Relaxed structures: Pd3In

In Pd3In, one In atom in 8 was replaced by W or Au. All runs used one cell of 32 atoms, in which the atoms and the lattice relaxed.

Pd3In (I4/mmm), relaxed in HSEsol:
{"group": "I4/mmm", "cell": {"a": 4.091, "c": 7.406}, "sites": [["In", "2b", 0, 0, 0.5], ["Pd", "2a", 0, 0, 0], ["Pd", "4d", 0, 0.5, 0.25]]}

W substituting for In in Pd3In (I4/mmm), 1 in 8, relaxed in r2SCAN:
{"group": "I4/mmm", "cell": {"a": 8.134, "c": 15.315}, "sites": [["In", "2a", 0, 0, 0], ["In", "4c", 0, 0.5, 0], ["In", "8f", 0.25, 0.25, 0.25], ["Pd", "4d", 0, 0.5, 0.25], ["Pd", "4e", 0, 0, 0.2459], ["Pd", "8h", 0.24, 0.24, 0.5], ["Pd", "16n", 0, 0.2439, 0.3759], ["Pd", "16n", 0, 0.2515, 0.1221], ["W", "2b", 0, 0, 0.5]]}

W substituting for In in Pd3In (I4/mmm), 1 in 8, relaxed in PBEsol:
{"group": "I4/mmm", "cell": {"a": 8.071, "c": 15.236}, "sites": [["In", "2a", 0, 0, 0], ["In", "4c", 0, 0.5, 0], ["In", "8f", 0.25, 0.25, 0.25], ["Pd", "4d", 0, 0.5, 0.25], ["Pd", "4e", 0, 0, 0.2462], ["Pd", "8h", 0.2404, 0.2404, 0.5], ["Pd", "16n", 0, 0.2442, 0.3759], ["Pd", "16n", 0, 0.2514, 0.1223], ["W", "2b", 0, 0, 0.5]]}

W substituting for In in Pd3In (I4/mmm), 1 in 8, relaxed in r2SCAN+SOC:
{"group": "I4/mmm", "cell": {"a": 8.135, "c": 15.308}, "sites": [["In", "2a", 0, 0, 0], ["In", "4c", 0, 0.5, 0], ["In", "8f", 0.25, 0.25, 0.25], ["Pd", "4d", 0, 0.5, 0.25], ["Pd", "4e", 0, 0, 0.246], ["Pd", "8h", 0.2401, 0.2401, 0.5], ["Pd", "16n", 0, 0.244, 0.3759], ["Pd", "16n", 0, 0.2515, 0.1221], ["W", "2b", 0, 0, 0.5]]}

W substituting for In in Pd3In (I4/mmm), 1 in 8, relaxed in HSE06:
{"group": "I4/mmm", "cell": {"a": 8.153, "c": 15.253}, "sites": [["In", "2a", 0, 0, 0], ["In", "4c", 0, 0.5, 0], ["In", "8f", 0.25, 0.25, 0.25], ["Pd", "4d", 0, 0.5, 0.25], ["Pd", "4e", 0, 0, 0.2451], ["Pd", "8h", 0.239, 0.239, 0.5], ["Pd", "16n", 0, 0.2431, 0.3759], ["Pd", "16n", 0, 0.252, 0.1215], ["W", "2b", 0, 0, 0.5]]}

W substituting for In in Pd3In (I4/mmm), 1 in 8, relaxed in HSEsol:
{"group": "I4/mmm", "cell": {"a": 8.064, "c": 15.098}, "sites": [["In", "2a", 0, 0, 0], ["In", "4c", 0, 0.5, 0], ["In", "8f", 0.25, 0.25, 0.25], ["Pd", "4d", 0, 0.5, 0.25], ["Pd", "4e", 0, 0, 0.2453], ["Pd", "8h", 0.2396, 0.2396, 0.5], ["Pd", "16n", 0, 0.2437, 0.3757], ["Pd", "16n", 0, 0.2518, 0.1217], ["W", "2b", 0, 0, 0.5]]}

Au substituting for In in Pd3In (I4/mmm), 1 in 8, relaxed in r2SCAN:
{"group": "I4/mmm", "cell": {"a": 8.161, "c": 15.296}, "sites": [["Au", "2b", 0, 0, 0.5], ["In", "2a", 0, 0, 0], ["In", "4c", 0, 0.5, 0], ["In", "8f", 0.25, 0.25, 0.25], ["Pd", "4d", 0, 0.5, 0.25], ["Pd", "4e", 0, 0, 0.2492], ["Pd", "8h", 0.2488, 0.2488, 0.5], ["Pd", "16n", 0, 0.2498, 0.3745], ["Pd", "16n", 0, 0.2504, 0.1246]]}

Au substituting for In in Pd3In (I4/mmm), 1 in 8, relaxed in PBEsol:
{"group": "I4/mmm", "cell": {"a": 8.091, "c": 15.219}, "sites": [["Au", "2b", 0, 0, 0.5], ["In", "2a", 0, 0, 0], ["In", "4c", 0, 0.5, 0], ["In", "8f", 0.25, 0.25, 0.25], ["Pd", "4d", 0, 0.5, 0.25], ["Pd", "4e", 0, 0, 0.2492], ["Pd", "8h", 0.2484, 0.2484, 0.5], ["Pd", "16n", 0, 0.2494, 0.3747], ["Pd", "16n", 0, 0.2504, 0.1245]]}

Au substituting for In in Pd3In (I4/mmm), 1 in 8, relaxed in r2SCAN+SOC:
{"group": "I4/mmm", "cell": {"a": 8.161, "c": 15.287}, "sites": [["Au", "2b", 0, 0, 0.5], ["In", "2a", 0, 0, 0], ["In", "4c", 0, 0.5, 0], ["In", "8f", 0.25, 0.25, 0.25], ["Pd", "4d", 0, 0.5, 0.25], ["Pd", "4e", 0, 0, 0.2491], ["Pd", "8h", 0.2486, 0.2486, 0.5], ["Pd", "16n", 0, 0.2496, 0.3745], ["Pd", "16n", 0, 0.2504, 0.1246]]}

Au substituting for In in Pd3In (I4/mmm), 1 in 8, relaxed in HSE06:
{"group": "I4/mmm", "cell": {"a": 8.189, "c": 15.232}, "sites": [["Au", "2b", 0, 0, 0.5], ["In", "2a", 0, 0, 0], ["In", "4c", 0, 0.5, 0], ["In", "8f", 0.25, 0.25, 0.25], ["Pd", "4d", 0, 0.5, 0.25], ["Pd", "4e", 0, 0, 0.2493], ["Pd", "8h", 0.249, 0.249, 0.5], ["Pd", "16n", 0, 0.25, 0.3743], ["Pd", "16n", 0, 0.2503, 0.1247]]}

Au substituting for In in Pd3In (I4/mmm), 1 in 8, relaxed in HSEsol:
{"group": "I4/mmm", "cell": {"a": 8.087, "c": 15.1}, "sites": [["Au", "2b", 0, 0, 0.5], ["In", "2a", 0, 0, 0], ["In", "4c", 0, 0.5, 0], ["In", "8f", 0.25, 0.25, 0.25], ["Pd", "4d", 0, 0.5, 0.25], ["Pd", "4e", 0, 0, 0.2493], ["Pd", "8h", 0.2488, 0.2488, 0.5], ["Pd", "16n", 0, 0.2498, 0.3744], ["Pd", "16n", 0, 0.2503, 0.1247]]}
